Relaxed structures: Ga3AlAs4

In Ga3AlAs4, every As atom was replaced by P or Sb. Each began in the structure of Ga3AlAs4, and the atoms and the lattice relaxed within its symmetry.

Ga3AlP4 (P3m1), relaxed in PBE (VASP):
{"group": "P3m1", "cell": {"a": 3.882, "c": 12.779}, "sites": [["Al", "1b", "1/3", "2/3", 0.9995], ["Ga", "1b", "1/3", "2/3", 0.5], ["Ga", "1c", "2/3", "1/3", 0.25], ["Ga", "1c", "2/3", "1/3", 0.7502], ["P", "1b", "1/3", "2/3", 0.1866], ["P", "1b", "1/3", "2/3", 0.6872], ["P", "1c", "2/3", "1/3", 0.4371], ["P", "1c", "2/3", "1/3", 0.9375]]}

Ga3AlP4 (P3m1), held on the lattice of Ga3AlAs4, relaxed in PBE (VASP):
{"group": "P3m1", "cell": {"a": 4.051, "c": 13.334}, "sites": [["Al", "1b", "1/3", "2/3", 0.9994], ["Ga", "1b", "1/3", "2/3", 0.4997], ["Ga", "1c", "2/3", "1/3", 0.2494], ["Ga", "1c", "2/3", "1/3", 0.7504], ["P", "1b", "1/3", "2/3", 0.1862], ["P", "1b", "1/3", "2/3", 0.6876], ["P", "1c", "2/3", "1/3", 0.4371], ["P", "1c", "2/3", "1/3", 0.9383]]}
